Relaxed structures: Fe2CoNiB4

The amount of Al in Fe2CoNiB4 was varied, by putting it in place of one B atom (next to 2 B, 2 Co, 3 Fe and 2 Ni) in cells of 32, 16 and 8 atoms. In each cell the atoms and the lattice relaxed.

Fe2CoNiB4 (Pm), spin-polarized, relaxed in LDA (VASP):
{"group": "Pm", "cell": {"a": 3.879, "b": 3.005, "c": 5.131, "beta": 90.63}, "sites": [["B", "1a", 0.1279, 0, 0.9711], ["B", "1a", 0.3764, 0, 0.4613], ["B", "1b", 0.6219, 0.5, 0.5321], ["B", "1b", 0.8761, 0.5, 0.0377], ["Co", "1b", 0.375, 0.5, 0.1777], ["Fe", "1a", 0.6293, 0, 0.8235], ["Fe", "1a", 0.8703, 0, 0.3197], ["Ni", "1b", 0.1233, 0.5, 0.6768]]}

Al substituting for B (next to 2 B, 2 Co, 3 Fe and 2 Ni) in Fe2CoNiB4 (Pm), 6.25% Al, spin-polarized, relaxed in LDA (VASP):
32
Lattice="-3.8999 0 -5.1117 3.9657 0 -5.1591 3.9328 -6.1289 -0.0237" pbc="T T T"
Co 1.517 -1.541 -9.344
Fe -0.477 0 -8.636
B 1.553 -3.062 -7.897
B 1.492 0 -7.864
B 2.503 -1.534 -7.556
B 2.481 -4.598 -7.527
Ni 4.431 -4.481 -6.898
Ni 0.498 -1.648 -6.875
Ni 0.546 -4.559 -6.804
Fe 2.713 0 -6.121
Fe 2.505 -3.031 -6.048
Fe -1.496 0 -6.049
Al 0.681 0 -5.387
B 0.521 -3.068 -5.29
B 4.453 -3.061 -5.313
B -3.346 0 -5.233
B -0.439 -4.592 -4.926
B 3.387 -4.519 -4.939
B -0.545 -1.609 -4.916
B 3.494 -1.537 -4.949
Co 1.484 -4.587 -4.209
Co 5.467 -4.488 -4.2
Co 1.534 -1.641 -4.176
Fe -0.498 -3.05 -3.502
Fe 3.435 -3.079 -3.525
Fe -0.543 0 -3.453
B 1.52 -3.067 -2.761
B 1.472 0 -2.827
B 2.47 -4.595 -2.42
B 2.448 -1.53 -2.392
Ni 0.513 -1.569 -1.668
Fe 2.472 -3.097 -0.912

Al substituting for B (next to 2 B, 2 Co, 3 Fe and 2 Ni) in Fe2CoNiB4 (Pm), 12.5% Al, spin-polarized, relaxed in LDA (VASP):
16
Lattice="-3.9953 3.1137 0.0417 3.9953 3.1137 -0.0417 0.0578 3.1137 -5.1402" pbc="T T T"
B -0.518 4.614 -4.89
B -0.518 7.841 -4.89
Co 1.55 4.525 -4.167
Co -2.445 4.816 -4.126
Fe -0.541 3.114 -3.5
Fe -0.533 6.227 -3.467
B 1.529 6.227 -2.876
B 1.501 3.114 -2.684
B -1.479 4.656 -2.369
B 2.517 4.685 -2.411
Ni 0.521 1.469 -1.756
Ni 0.521 4.758 -1.756
Fe 2.694 3.114 -0.996
Fe -1.531 3.114 -0.901
Al 0.669 3.114 -0.221
B -3.475 3.114 -0.111

Al substituting for B (next to 2 B, 2 Co, 3 Fe and 2 Ni) in Fe2CoNiB4 (Pm), 25% Al, spin-polarized, relaxed in LDA (VASP):
8
Lattice="0 -2.7503 0 -4.2535 0 0.0607 0.0796 0 -5.9338" pbc="T T T"
B -0.937 -1.375 -5.56
Co -2.526 -1.375 -4.509
Fe -0.492 0 -4.053
B -2.484 0 -3.106
B -1.411 -1.375 -2.712
Ni -3.637 -1.375 -2.169
Fe -1.555 0 -1.175
Al -3.652 0 -0.208
